Relaxed structures: ScZnCrO4

In ScZnCrO4, one O atom in 16 (next to 2 Cr, 1 Sc and 1 Zn) was replaced by F or S. All runs used one cell of 28 atoms, in which the atoms and the lattice relaxed.

ScZnCrO4 (Imma), spin-polarized, relaxed in PBEsol:
{"group": "Imma", "cell": {"a": 5.862, "b": 6.121, "c": 8.465}, "sites": [["Cr", "4d", 0.25, 0.25, 0.75], ["O", "8h", 0, 0.0257, 0.7526], ["O", "8i", 0.2364, 0.25, 0.9841], ["Sc", "4a", 0, 0, 0], ["Zn", "4e", 0, 0.25, 0.3761]]}

F substituting for O (next to 2 Cr, 1 Sc and 1 Zn) in ScZnCrO4 (Imma), 1 in 16, spin-polarized, relaxed in PBEsol:
28
Lattice="5.887 0.0002 0 -0.0002 -6.1772 -0.0102 0.0001 -0.0141 -8.4862" pbc="T T T"
Sc 0 -3.101 -8.471
O 1.384 -1.553 -8.335
O 4.503 -1.553 -8.336
Zn 2.943 -4.631 -7.449
O 0 -2.925 -6.373
Cr 1.464 -1.549 -6.36
Cr 4.423 -1.549 -6.36
O 0 -0.169 -6.393
O 2.943 -0.159 -6.358
O 2.944 -2.927 -6.349
Zn 0 -4.644 -5.321
O 1.567 -1.531 -4.382
O 4.32 -1.531 -4.382
Sc 2.943 -6.166 -4.333
Sc 2.943 -3.082 -4.242
O 1.554 -4.636 -4.126
O 4.333 -4.636 -4.126
Zn 0 -1.474 -3.215
O 2.943 -3.309 -2.16
F 2.942 -0.079 -2.159
O 0 -6.017 -2.11
Cr 1.366 -4.558 -2.146
Cr 4.521 -4.558 -2.147
O 0.001 -3.09 -2.082
Zn 2.943 -1.833 -0.92
O 1.383 -4.623 -0.142
O 4.503 -4.623 -0.142
Sc 0 -6.17 -0.032

S substituting for O (next to 2 Cr, 1 Sc and 1 Zn) in ScZnCrO4 (Imma), 1 in 16, spin-polarized, relaxed in PBEsol:
28
Lattice="5.9168 0 0 0 -6.1773 0.0116 0 0.0161 -8.5908" pbc="T T T"
Sc 0 -3.089 -8.562
O 1.361 -1.564 -8.387
O 4.556 -1.564 -8.387
Zn 2.958 -4.62 -7.565
O 2.958 -0.169 -6.521
O 0 -0.135 -6.49
O 0 -2.918 -6.443
O 2.958 -2.917 -6.394
Cr 1.454 -1.545 -6.434
Cr 4.463 -1.545 -6.434
Zn 0 -4.61 -5.355
Sc 2.958 -6.063 -4.493
O 1.561 -1.472 -4.477
O 4.356 -1.472 -4.477
O 1.558 -4.556 -4.161
O 4.359 -4.556 -4.161
Sc 2.958 -2.986 -4.244
Zn 0 -1.468 -3.271
Cr 1.391 -4.58 -2.164
Cr 4.526 -4.58 -2.164
O 2.958 -3.328 -2.163
O 0 -5.973 -2.122
O 0 -3.111 -2.098
S 2.958 -0.071 -2.062
Zn 2.958 -1.933 -0.808
O 1.373 -4.621 -0.134
O 4.543 -4.621 -0.134
Sc 0 -0.013 -0.017
